Computed properties of Mo3Pt3Co2 (Pmm2)

This crystal was built from Mo3Ru3Co2 (Pmm2; itself made from Ru by substitution) by replacing Ru by Pt.

Method
We optimised the atoms and lattice with plane-wave PBEsol in VASP, keeping the symmetry. We then ran r2SCAN (VASP) on the result. For comparison we relaxed it with the machine-learned potential MACE-MPA-0.

Computing times, on virtual CPUs of a shared AMD EPYC server
Method | k-points | One run
PBEsol (VASP) | 14×9×4 | 3.3 min on 8 CPUs
r2SCAN (VASP) | 14×9×4 | 13 min on 8 CPUs
MACE-MPA-0 | n/a | under 1 s on 1 CPU
One run is the wall time to compute the 8-atom cell from scratch, at fixed geometry with those k-points, plus any analysis of its bands, orbitals and charges, which differs between methods.

The density of states is a broadened average over interpolated bands, and can be 20% or more from the value at the Fermi level itself. The spins were started parallel, and another order may lie lower.

Structure
Orthorhombic, Pmm2 (No. 25), with a = 2.690 Å, b = 4.432 Å, c = 9.398 Å
Co 1b (0, 1/2, 0.837), 1c (1/2, 0, 0.916)
Mo 1b (0, 1/2, 0.331), 1c (1/2, 0, 0.423), 1d (1/2, 1/2, 0.062)
Pt 1d (1/2, 1/2, 0.587), 1a (0, 0, 0.684), 1a (0, 0, 0.159)

Properties
Formation energy (eV/atom): PBEsol gives −0.046, MACE-MPA-0 gives −0.059
Spin moment per atom (μB): PBEsol gives 0.36, r2SCAN gives 0.44
Volume per atom (Å³): PBEsol gives 14.01, MACE-MPA-0 gives 14.42
Bulk modulus (GPa): MACE-MPA-0 gives 241
Density of states at E_F (states/eV per atom): PBEsol gives 0.98, r2SCAN gives 0.77

It has no band gap in PBEsol, and the states at the Fermi level are mainly Co d, Mo d and Pt d.

Stability
At 0 K, MACE-MPA-0 finds no imaginary vibration in a supercell of 64 atoms.